Relaxed structures: Ba2SnO4

The amount of C in Ba2SnO4 was varied, by putting it in place of one O atom (next to 1 Sn) in cells of 35, 14 and 7 atoms. In each cell the atoms and the lattice relaxed.

Ba2SnO4 (I4/mmm), relaxed in OFR2 (VASP):
{"group": "I4/mmm", "cell": {"a": 4.151, "c": 13.186}, "sites": [["Ba", "4e", 0, 0, 0.3539], ["O", "4c", 0, 0.5, 0], ["O", "4e", 0, 0, 0.1572], ["Sn", "2a", 0, 0, 0]]}

Ba2SnO4 (I4/mmm), relaxed in revPBE0 (VASP):
{"group": "I4/mmm", "cell": {"a": 4.176, "c": 13.329}, "sites": [["Ba", "4e", 0, 0, 0.3543], ["O", "4c", 0, 0.5, 0], ["O", "4e", 0, 0, 0.1551], ["Sn", "2a", 0, 0, 0]]}

C substituting for O (next to 1 Sn) in Ba2SnO4 (I4/mmm), 5% C, spin-polarized, relaxed in HSE06 (our DFT code):
{"group": "I4", "cell": {"a": 9.326, "c": 13.362}, "sites": [["Ba", "2a", 0, 0, 0.5536], ["Ba", "2a", 0, 0, 0.8343], ["Ba", "8c", 0.1021, 0.3054, 0.0546], ["Ba", "8c", 0.1025, 0.3026, 0.3457], ["C", "2a", 0, 0, 0.0432], ["O", "2a", 0, 0, 0.3577], ["O", "4b", 0, 0.5, 0.1995], ["O", "8c", 0.0967, 0.2999, 0.8545], ["O", "8c", 0.0992, 0.3014, 0.5454], ["O", "8c", 0.1, 0.7996, 0.6978], ["O", "8c", 0.1013, 0.7975, 0.2033], ["Sn", "2a", 0, 0, 0.2062], ["Sn", "8c", 0.1004, 0.3008, 0.7002]]}

C substituting for O (next to 1 Sn) in Ba2SnO4 (I4/mmm), 5% C, spin-polarized, relaxed in PBEsol (our DFT code):
{"group": "I4", "cell": {"a": 9.325, "c": 13.248}, "sites": [["Ba", "2a", 0, 0, 0.1536], ["Ba", "2a", 0, 0, 0.4343], ["Ba", "8c", 0.1017, 0.3049, 0.6545], ["Ba", "8c", 0.1025, 0.3027, 0.9458], ["C", "2a", 0, 0, 0.6425], ["O", "2a", 0, 0, 0.9596], ["O", "4b", 0, 0.5, 0.3001], ["O", "8c", 0.0965, 0.2992, 0.4567], ["O", "8c", 0.0985, 0.3018, 0.1432], ["O", "8c", 0.1001, 0.7996, 0.2975], ["O", "8c", 0.1014, 0.7973, 0.803], ["Sn", "2a", 0, 0, 0.8063], ["Sn", "8c", 0.1002, 0.3007, 0.3001]]}

C substituting for O (next to 1 Sn) in Ba2SnO4 (I4/mmm), 5% C, spin-polarized, relaxed in r2SCAN (our DFT code):
{"group": "I4", "cell": {"a": 9.342, "c": 13.414}, "sites": [["Ba", "2a", 0, 0, 0.1534], ["Ba", "2a", 0, 0, 0.4345], ["Ba", "8c", 0.102, 0.3052, 0.6543], ["Ba", "8c", 0.1024, 0.3024, 0.946], ["C", "2a", 0, 0, 0.6433], ["O", "2a", 0, 0, 0.9576], ["O", "4b", 0, 0.5, 0.2997], ["O", "8c", 0.0969, 0.2997, 0.4547], ["O", "8c", 0.0992, 0.3014, 0.1453], ["O", "8c", 0.1001, 0.7995, 0.2978], ["O", "8c", 0.1012, 0.7974, 0.8032], ["Sn", "2a", 0, 0, 0.8059], ["Sn", "8c", 0.1003, 0.3008, 0.3002]]}

C substituting for O (next to 1 Sn) in Ba2SnO4 (I4/mmm), 12.5% C, spin-polarized, relaxed in HSE06 (our DFT code):
14
Lattice="-4.2036 -4.2036 0 -4.2042 4.2042 0 -2.1021 2.1021 -6.7398" pbc="T T T"
Ba -4.204 0 -4.789
Ba -4.204 4.204 -4.801
O -2.102 2.102 -4.675
C -6.306 2.102 -4.62
O -4.204 0 -2.093
O -4.204 4.204 -2.088
Ba -2.102 2.102 -1.981
Ba -6.306 2.102 -1.802
Sn -4.204 0 -0.069
O -4.209 -2.12 -0.006
O -6.324 -0.005 -0.006
O -2.084 0.006 -0.006
O -4.199 2.12 -0.006
Sn -4.204 4.204 -0.016

C substituting for O (next to 1 Sn) in Ba2SnO4 (I4/mmm), 12.5% C, spin-polarized, relaxed in PBEsol (our DFT code):
14
Lattice="-4.2048 -4.2048 0 -4.2058 4.2058 0 -2.1029 2.1029 -6.6709" pbc="T T T"
Ba -4.205 0 -4.736
Ba -4.206 4.206 -4.747
C -6.308 2.103 -4.559
O -2.103 2.103 -4.593
O -4.205 0 -2.105
O -4.206 4.206 -2.099
Ba -2.103 2.103 -1.966
Ba -6.308 2.103 -1.782
Sn -4.205 0 -0.07
O -4.211 -2.122 -0.004
O -6.327 -0.005 -0.004
O -2.083 0.006 -0.004
O -4.199 2.122 -0.004
Sn -4.206 4.206 -0.012

C substituting for O (next to 1 Sn) in Ba2SnO4 (I4/mmm), 12.5% C, spin-polarized, relaxed in r2SCAN (our DFT code):
14
Lattice="-4.2114 -4.2114 0 -4.2119 4.2119 0 -2.106 2.106 -6.764" pbc="T T T"
Ba -4.212 0 -4.802
Ba -4.212 4.212 -4.815
O -2.106 2.106 -4.69
C -6.318 2.106 -4.638
O -4.212 0 -2.102
O -4.212 4.212 -2.098
Ba -2.106 2.106 -1.992
Ba -6.318 2.106 -1.812
Sn -4.212 0 -0.068
O -4.218 -2.124 -0.006
O -6.336 -0.006 -0.006
O -2.087 0.006 -0.006
O -4.205 2.125 -0.006
Sn -4.212 4.212 -0.015

C substituting for O (next to 1 Sn) in Ba2SnO4 (I4/mmm), 25% C, spin-polarized, relaxed in HSE06 (our DFT code):
7
Lattice="0 4.2569 0 -4.2569 0 0 2.1284 2.1284 6.8538" pbc="T T T"
Ba -2.128 2.128 1.959
C 0 4.257 2.127
O -2.128 2.128 4.735
Ba 0 4.257 5.011
Sn -2.128 2.128 6.768
O 0 2.128 6.835
O -2.128 4.257 6.835

C substituting for O (next to 1 Sn) in Ba2SnO4 (I4/mmm), 25% C, spin-polarized, relaxed in PBEsol (our DFT code):
7
Lattice="0 4.2599 0 -4.2599 0 0 2.1299 2.1299 6.7681" pbc="T T T"
Ba -2.13 2.13 1.948
C 0 4.26 2.12
O -2.13 2.13 4.636
Ba 0 4.26 4.952
Sn -2.13 2.13 6.685
O 0 2.13 6.75
O -2.13 4.26 6.75

C substituting for O (next to 1 Sn) in Ba2SnO4 (I4/mmm), 25% C, spin-polarized, relaxed in r2SCAN (our DFT code):
7
Lattice="0 4.2656 0 -4.2656 0 0 2.1328 2.1328 6.8761" pbc="T T T"
Ba -2.133 2.133 1.969
C 0 4.266 2.133
O -2.133 2.133 4.748
Ba 0 4.266 5.025
Sn -2.133 2.133 6.793
O 0 2.133 6.857
O -2.133 4.266 6.857

C substituting for O (next to 1 Sn) in Ba2SnO4 (I4/mmm), 25% C, spin-polarized, relaxed in revPBE0 (VASP):
7
Lattice="0 4.2845 0 -4.2845 0 0 2.1423 2.1423 6.8855" pbc="T T T"
Ba -2.142 2.142 1.964
C 0 4.285 2.134
O -2.142 2.142 4.76
Ba 0 4.285 5.036
Sn -2.142 2.142 6.8
O 0 2.142 6.867
O -2.142 4.285 6.867
